Relaxed structures: NaLi2AcBi2

In NaLi2AcBi2, every Na atom was replaced by K, Ag or Hg. Each began in the structure of NaLi2AcBi2, and the atoms and the lattice relaxed within its symmetry.

NaLi2AcBi2 (P-3m1), relaxed in r2SCAN (VASP):
{"group": "P-3m1", "cell": {"a": 4.879, "c": 7.946}, "sites": [["Ac", "1b", 0, 0, 0.5], ["Bi", "2d", "1/3", "2/3", 0.7577], ["Li", "2d", "1/3", "2/3", 0.1487], ["Na", "1a", 0, 0, 0]]}

NaLi2AcBi2 (P-3m1), relaxed in SCAN (VASP):
{"group": "P-3m1", "cell": {"a": 4.868, "c": 7.905}, "sites": [["Ac", "1b", 0, 0, 0.5], ["Bi", "2d", "1/3", "2/3", 0.7561], ["Li", "2d", "1/3", "2/3", 0.15], ["Na", "1a", 0, 0, 0]]}

KLi2AcBi2 (P-3m1), relaxed in r2SCAN (VASP):
{"group": "P-3m1", "cell": {"a": 4.907, "c": 9.195}, "sites": [["Ac", "1b", 0, 0, 0.5], ["Bi", "2d", "1/3", "2/3", 0.7234], ["K", "1a", 0, 0, 0], ["Li", "2d", "1/3", "2/3", 0.2433]]}

KLi2AcBi2 (P-3m1), relaxed in PBEsol (VASP):
{"group": "P-3m1", "cell": {"a": 4.879, "c": 8.977}, "sites": [["Ac", "1b", 0, 0, 0.5], ["Bi", "2d", "1/3", "2/3", 0.7221], ["K", "1a", 0, 0, 0], ["Li", "2d", "1/3", "2/3", 0.2433]]}

AgLi2AcBi2 (P-3m1), relaxed in PBEsol (VASP):
{"group": "P-3m1", "cell": {"a": 4.726, "c": 7.618}, "sites": [["Ac", "1b", 0, 0, 0.5], ["Ag", "1a", 0, 0, 0], ["Bi", "2d", "1/3", "2/3", 0.7625], ["Li", "2d", "1/3", "2/3", 0.1344]]}

HgLi2AcBi2 (P-3m1), relaxed in PBEsol (VASP):
{"group": "P-3m1", "cell": {"a": 4.863, "c": 7.654}, "sites": [["Ac", "1b", 0, 0, 0.5], ["Bi", "2d", "1/3", "2/3", 0.748], ["Hg", "1a", 0, 0, 0], ["Li", "2d", "1/3", "2/3", 0.1326]]}

HgLi2AcBi2 (P-3m1), relaxed in SCAN (VASP):
{"group": "P-3m1", "cell": {"a": 4.881, "c": 7.777}, "sites": [["Ac", "1b", 0, 0, 0.5], ["Bi", "2d", "1/3", "2/3", 0.7461], ["Hg", "1a", 0, 0, 0], ["Li", "2d", "1/3", "2/3", 0.1258]]}

AgLi2AcBi2 (P-3m1), held on the lattice of NaLi2AcBi2, relaxed in r2SCAN (VASP):
{"group": "P-3m1", "cell": {"a": 4.88, "c": 7.936}, "sites": [["Ac", "1b", 0, 0, 0.5], ["Ag", "1a", 0, 0, 0], ["Bi", "2d", "1/3", "2/3", 0.76], ["Li", "2d", "1/3", "2/3", 0.1264]]}

AgLi2AcBi2 (P-3m1), held on the lattice of NaLi2AcBi2, relaxed in PBEsol (VASP):
{"group": "P-3m1", "cell": {"a": 4.845, "c": 7.827}, "sites": [["Ac", "1b", 0, 0, 0.5], ["Ag", "1a", 0, 0, 0], ["Bi", "2d", "1/3", "2/3", 0.7601], ["Li", "2d", "1/3", "2/3", 0.1306]]}
